Crystal record: Sr4Ag3AuBi4 (Cm)

This crystal was modelled from SrAuBi (P63mc) by replacing 75% of the Au by Ag in an ordered pattern.

How was it computed?
Our DFT code relaxed the cell in r2SCAN, with our DFT code's soft PAW datasets, plane waves to 500 eV, Gaussian smearing of 0.1 eV. That geometry also served for vdW-DF-cx (VASP). A copy was also relaxed with PBEsol (our DFT code).

Computing times, on virtual CPUs of a shared AMD EPYC server
Method | k-points | One run
r2SCAN (our DFT code) | 7×7×7 | 2.5 min on 4 CPUs
r2SCAN (VASP) | 7×7×7 | not given
PBEsol (our DFT code) | 7×7×7 | 3.3 min on 2 CPUs
vdW-DF-cx (VASP) | 7×7×7 | not given
TASK (VASP) | 7×7×7 | not given
HSE03+SOC (our DFT code) | 4×4×4 | 5.1 min on 16 CPUs
HSE06 (our DFT code) | 7×7×7 | 3.1 min on 16 CPUs
One run is the wall time to compute the 12-atom cell from scratch, at fixed geometry with those k-points, plus any analysis of its bands, orbitals and charges, which differs between methods.

The density of states is a broadened average over interpolated bands, and can be 20% or more from the value at the Fermi level itself.

Where are the atoms?
data_Sr4Ag3AuBi4
_symmetry_space_group_name_H-M 'Cm'
_symmetry_Int_Tables_number 8
_cell_length_a 19.394
_cell_length_b 4.891
_cell_length_c 8.458
_cell_angle_alpha 90
_cell_angle_beta 115.86
_cell_angle_gamma 90
loop_
_atom_site_label
_atom_site_fract_x
_atom_site_fract_y
_atom_site_fract_z
Sr1 0.9967 0 0.0011
Sr2 0.4989 0 0.4937
Sr3 0.2472 0 0.2391
Sr4 0.7497 0 0.7575
Ag1 0.119 0 0.4513
Ag2 0.6127 0 0.9462
Ag3 0.8615 0 0.5309
Au1 0.3684 0 0.0342
Bi1 0.3789 0 0.7105
Bi2 0.8768 0 0.2125
Bi3 0.6306 0 0.2971
Bi4 0.1241 0 0.7903

What does the calculation predict?
Method | Formation energy (eV/atom) | Volume per atom (Å³) | Density of states within 0.4 eV of E_F (states/eV per atom)
r2SCAN | −0.751 | 30.08 | 0.05
PBEsol | −0.656 | 28.32 | 0.09
vdW-DF-cx | n/a | n/a | 0.10

It has no band gap in r2SCAN. It has none in HSE06 either.